Relaxed structures: Pt4GeSi3

In Pt4GeSi3, one Pt atom in 16 (site 3 of 4) was replaced by Co, Cu or Ag. All runs used one cell of 32 atoms, in which the atoms and the lattice relaxed.

Co substituting for Pt (site 3 of 4) in Pt4GeSi3 (Pm), 1 in 16, relaxed in PBEsol:
32
Lattice="-5.5834 0 5.9628 5.5855 0 5.9652 5.5844 7.2039 0.0012" pbc="T T T"
Pt 2.799 1.811 1.799
Pt 2.779 5.438 1.768
Si 1.029 0 2.465
Si 1.012 3.591 2.463
Ge -1.002 1.805 3.485
Ge 4.582 5.399 3.486
Ge 4.626 1.706 3.559
Pt -2.857 0 4.141
Pt 2.747 3.62 4.147
Pt 2.773 0 4.152
Pt 0.026 0 4.873
Pt 0.014 3.615 4.874
Pt 5.598 3.589 4.876
Si 1.738 5.446 5.43
Si 1.783 1.804 5.462
Si 7.368 5.4 5.463
Si 3.899 0 6.386
Si -1.787 0 6.458
Si -1.8 3.606 6.459
Si 3.785 3.598 6.461
Pt 0.021 1.807 7.107
Pt 5.606 1.763 7.072
Pt 0.021 5.441 7.07
Pt 5.605 5.397 7.108
Pt 2.78 1.766 7.732
Pt 2.8 5.393 7.763
Si 1.013 3.612 8.427
Si 0.925 0 8.532
Ge 4.627 5.498 9.523
Pt 2.748 3.584 10.111
Co 0.049 0 10.817
Si 1.739 1.758 11.394

Cu substituting for Pt (site 3 of 4) in Pt4GeSi3 (Pm), 1 in 16, relaxed in PBEsol:
32
Lattice="-5.602 0 5.9457 5.6228 0 5.9657 5.6124 7.2383 0.01" pbc="T T T"
Pt 2.803 1.816 1.795
Pt 2.785 5.428 1.793
Si 1.022 0 2.481
Si 1.009 3.601 2.459
Ge 4.635 1.701 3.521
Ge -1.008 1.833 3.493
Ge 4.604 5.406 3.503
Pt -2.912 0 4.145
Pt 2.775 3.608 4.136
Pt 2.773 0 4.175
Pt 0.01 0 4.846
Pt 5.644 3.551 4.86
Pt 0.031 3.687 4.85
Si 1.798 1.817 5.455
Si 1.836 5.403 5.457
Si 7.411 5.421 5.465
Si -1.791 0 6.434
Si 3.837 0 6.447
Si -1.778 3.631 6.447
Si 3.834 3.607 6.457
Pt 5.651 1.743 7.072
Pt 0.026 1.842 7.059
Pt 5.638 5.396 7.069
Pt 0.038 5.495 7.062
Pt 2.796 1.811 7.748
Pt 2.814 5.422 7.751
Si 0.977 0 8.439
Si 1.02 3.637 8.414
Ge 4.646 5.537 9.476
Pt 2.786 3.631 10.092
Cu 0.126 0 10.89
Si 1.847 1.836 11.413

Ag substituting for Pt (site 3 of 4) in Pt4GeSi3 (Pm), 1 in 16, relaxed in PBEsol:
32
Lattice="-5.6312 0 5.9685 5.657 0 5.9933 5.6441 7.2608 0.0124" pbc="T T T"
Pt 2.811 1.818 1.783
Pt 2.808 5.424 1.815
Si 1.03 0 2.497
Si 1.021 3.626 2.479
Ge -1.014 1.833 3.529
Ge 4.62 1.799 3.476
Ge 4.63 5.428 3.541
Pt 2.789 3.61 4.147
Pt -2.921 0 4.159
Pt 2.805 0 4.187
Pt 0.031 0 4.874
Pt 5.685 3.561 4.893
Pt 0.041 3.699 4.881
Si 1.82 1.819 5.475
Si 1.867 5.395 5.494
Si 7.464 5.441 5.488
Si -1.795 0 6.448
Si 3.788 0 6.547
Si -1.776 3.645 6.467
Si 3.869 3.616 6.479
Pt 0.039 1.844 7.082
Pt 5.684 5.417 7.094
Pt 0.047 5.467 7.143
Pt 5.692 1.794 7.155
Pt 2.821 1.837 7.795
Pt 2.823 5.443 7.764
Si 1.059 0 8.39
Si 1.034 3.635 8.46
Ge 4.633 5.462 9.457
Pt 2.801 3.651 10.128
Ag 0.058 0 10.933
Si 1.88 1.866 11.475
